Relaxed structures: TiTa2Nb3N6

Biaxial strain was applied to TiTa2Nb3N6 in the (0001) plane. Positive strain is tensile. The atoms and the rest of the lattice relaxed, so that the only stress is the imposed one.

TiTa2Nb3N6 (P3m1), relaxed in PBEsol (VASP):
{"group": "P3m1", "cell": {"a": 2.923, "c": 16.983}, "sites": [["N", "1c", "2/3", "1/3", 0.1679], ["N", "1c", "2/3", "1/3", 0.3355], ["N", "1c", "2/3", "1/3", 0.5028], ["N", "1c", "2/3", "1/3", 0.6641], ["N", "1c", "2/3", "1/3", 0.8306], ["N", "1c", "2/3", "1/3", 0.9991], ["Nb", "1a", 0, 0, 0.0832], ["Nb", "1a", 0, 0, 0.421], ["Nb", "1a", 0, 0, 0.9148], ["Ta", "1a", 0, 0, 0.2521], ["Ta", "1a", 0, 0, 0.7459], ["Ti", "1a", 0, 0, 0.583]]}

TiTa2Nb3N6 (P3m1), -1.6% biaxial strain in the (0001) plane, relaxed in r2SCAN (VASP):
{"group": "P3m1", "cell": {"a": 2.894, "c": 17.187}, "sites": [["N", "1c", "2/3", "1/3", 0.1681], ["N", "1c", "2/3", "1/3", 0.3355], ["N", "1c", "2/3", "1/3", 0.5034], ["N", "1c", "2/3", "1/3", 0.6637], ["N", "1c", "2/3", "1/3", 0.8303], ["N", "1c", "2/3", "1/3", 0.9991], ["Nb", "1a", 0, 0, 0.0833], ["Nb", "1a", 0, 0, 0.421], ["Nb", "1a", 0, 0, 0.9147], ["Ta", "1a", 0, 0, 0.2522], ["Ta", "1a", 0, 0, 0.7457], ["Ti", "1a", 0, 0, 0.5831]]}

TiTa2Nb3N6 (P3m1), -1.6% biaxial strain in the (0001) plane, relaxed in PBEsol (VASP):
{"group": "P3m1", "cell": {"a": 2.876, "c": 17.082}, "sites": [["N", "1c", "2/3", "1/3", 0.1679], ["N", "1c", "2/3", "1/3", 0.3357], ["N", "1c", "2/3", "1/3", 0.5032], ["N", "1c", "2/3", "1/3", 0.6636], ["N", "1c", "2/3", "1/3", 0.8305], ["N", "1c", "2/3", "1/3", 0.9991], ["Nb", "1a", 0, 0, 0.0832], ["Nb", "1a", 0, 0, 0.4211], ["Nb", "1a", 0, 0, 0.9147], ["Ta", "1a", 0, 0, 0.2522], ["Ta", "1a", 0, 0, 0.7457], ["Ti", "1a", 0, 0, 0.583]]}

TiTa2Nb3N6 (P3m1), -0.8% biaxial strain in the (0001) plane, relaxed in r2SCAN (VASP):
{"group": "P3m1", "cell": {"a": 2.918, "c": 17.14}, "sites": [["N", "1c", "2/3", "1/3", 0.1681], ["N", "1c", "2/3", "1/3", 0.3354], ["N", "1c", "2/3", "1/3", 0.5032], ["N", "1c", "2/3", "1/3", 0.6639], ["N", "1c", "2/3", "1/3", 0.8304], ["N", "1c", "2/3", "1/3", 0.9991], ["Nb", "1a", 0, 0, 0.0833], ["Nb", "1a", 0, 0, 0.421], ["Nb", "1a", 0, 0, 0.9147], ["Ta", "1a", 0, 0, 0.2521], ["Ta", "1a", 0, 0, 0.7458], ["Ti", "1a", 0, 0, 0.5831]]}

TiTa2Nb3N6 (P3m1), -0.8% biaxial strain in the (0001) plane, relaxed in PBEsol (VASP):
{"group": "P3m1", "cell": {"a": 2.9, "c": 17.031}, "sites": [["N", "1c", "2/3", "1/3", 0.1679], ["N", "1c", "2/3", "1/3", 0.3356], ["N", "1c", "2/3", "1/3", 0.503], ["N", "1c", "2/3", "1/3", 0.6639], ["N", "1c", "2/3", "1/3", 0.8306], ["N", "1c", "2/3", "1/3", 0.9991], ["Nb", "1a", 0, 0, 0.0832], ["Nb", "1a", 0, 0, 0.421], ["Nb", "1a", 0, 0, 0.9148], ["Ta", "1a", 0, 0, 0.2521], ["Ta", "1a", 0, 0, 0.7458], ["Ti", "1a", 0, 0, 0.583]]}

TiTa2Nb3N6 (P3m1), +0.8% biaxial strain in the (0001) plane, relaxed in r2SCAN (VASP):
{"group": "P3m1", "cell": {"a": 2.965, "c": 17.051}, "sites": [["N", "1c", "2/3", "1/3", 0.1681], ["N", "1c", "2/3", "1/3", 0.3352], ["N", "1c", "2/3", "1/3", 0.5028], ["N", "1c", "2/3", "1/3", 0.6644], ["N", "1c", "2/3", "1/3", 0.8304], ["N", "1c", "2/3", "1/3", 0.9991], ["Nb", "1a", 0, 0, 0.0833], ["Nb", "1a", 0, 0, 0.4209], ["Nb", "1a", 0, 0, 0.9148], ["Ta", "1a", 0, 0, 0.2521], ["Ta", "1a", 0, 0, 0.7459], ["Ti", "1a", 0, 0, 0.5831]]}

TiTa2Nb3N6 (P3m1), +0.8% biaxial strain in the (0001) plane, relaxed in PBEsol (VASP):
{"group": "P3m1", "cell": {"a": 2.946, "c": 16.938}, "sites": [["N", "1c", "2/3", "1/3", 0.1679], ["N", "1c", "2/3", "1/3", 0.3354], ["N", "1c", "2/3", "1/3", 0.5026], ["N", "1c", "2/3", "1/3", 0.6643], ["N", "1c", "2/3", "1/3", 0.8307], ["N", "1c", "2/3", "1/3", 0.9992], ["Nb", "1a", 0, 0, 0.0832], ["Nb", "1a", 0, 0, 0.4209], ["Nb", "1a", 0, 0, 0.9148], ["Ta", "1a", 0, 0, 0.2521], ["Ta", "1a", 0, 0, 0.7459], ["Ti", "1a", 0, 0, 0.583]]}

TiTa2Nb3N6 (P3m1), +1.6% biaxial strain in the (0001) plane, relaxed in r2SCAN (VASP):
{"group": "P3m1", "cell": {"a": 2.988, "c": 17.01}, "sites": [["N", "1c", "2/3", "1/3", 0.1681], ["N", "1c", "2/3", "1/3", 0.3352], ["N", "1c", "2/3", "1/3", 0.5026], ["N", "1c", "2/3", "1/3", 0.6646], ["N", "1c", "2/3", "1/3", 0.8304], ["N", "1c", "2/3", "1/3", 0.9991], ["Nb", "1a", 0, 0, 0.0833], ["Nb", "1a", 0, 0, 0.4208], ["Nb", "1a", 0, 0, 0.9148], ["Ta", "1a", 0, 0, 0.252], ["Ta", "1a", 0, 0, 0.746], ["Ti", "1a", 0, 0, 0.5831]]}

TiTa2Nb3N6 (P3m1), +1.6% biaxial strain in the (0001) plane, relaxed in PBEsol (VASP):
{"group": "P3m1", "cell": {"a": 2.97, "c": 16.895}, "sites": [["N", "1c", "2/3", "1/3", 0.1679], ["N", "1c", "2/3", "1/3", 0.3353], ["N", "1c", "2/3", "1/3", 0.5025], ["N", "1c", "2/3", "1/3", 0.6646], ["N", "1c", "2/3", "1/3", 0.8307], ["N", "1c", "2/3", "1/3", 0.9992], ["Nb", "1a", 0, 0, 0.0832], ["Nb", "1a", 0, 0, 0.4209], ["Nb", "1a", 0, 0, 0.9149], ["Ta", "1a", 0, 0, 0.252], ["Ta", "1a", 0, 0, 0.746], ["Ti", "1a", 0, 0, 0.583]]}

TiTa2Nb3N6 (P3m1), +1.6% biaxial strain in the (0001) plane, other dimensions held, relaxed in r2SCAN (VASP):
{"group": "P3m1", "cell": {"a": 2.988, "c": 17.095}, "sites": [["N", "1c", "2/3", "1/3", 0.1681], ["N", "1c", "2/3", "1/3", 0.3351], ["N", "1c", "2/3", "1/3", 0.5026], ["N", "1c", "2/3", "1/3", 0.6647], ["N", "1c", "2/3", "1/3", 0.8304], ["N", "1c", "2/3", "1/3", 0.9992], ["Nb", "1a", 0, 0, 0.0833], ["Nb", "1a", 0, 0, 0.4208], ["Nb", "1a", 0, 0, 0.9148], ["Ta", "1a", 0, 0, 0.252], ["Ta", "1a", 0, 0, 0.746], ["Ti", "1a", 0, 0, 0.583]]}

TiTa2Nb3N6 (P3m1), +1.6% biaxial strain in the (0001) plane, other dimensions held, relaxed in PBEsol (VASP):
{"group": "P3m1", "cell": {"a": 2.97, "c": 16.984}, "sites": [["N", "1c", "2/3", "1/3", 0.1679], ["N", "1c", "2/3", "1/3", 0.3352], ["N", "1c", "2/3", "1/3", 0.5024], ["N", "1c", "2/3", "1/3", 0.6647], ["N", "1c", "2/3", "1/3", 0.8307], ["N", "1c", "2/3", "1/3", 0.9992], ["Nb", "1a", 0, 0, 0.0832], ["Nb", "1a", 0, 0, 0.4208], ["Nb", "1a", 0, 0, 0.9149], ["Ta", "1a", 0, 0, 0.252], ["Ta", "1a", 0, 0, 0.746], ["Ti", "1a", 0, 0, 0.583]]}
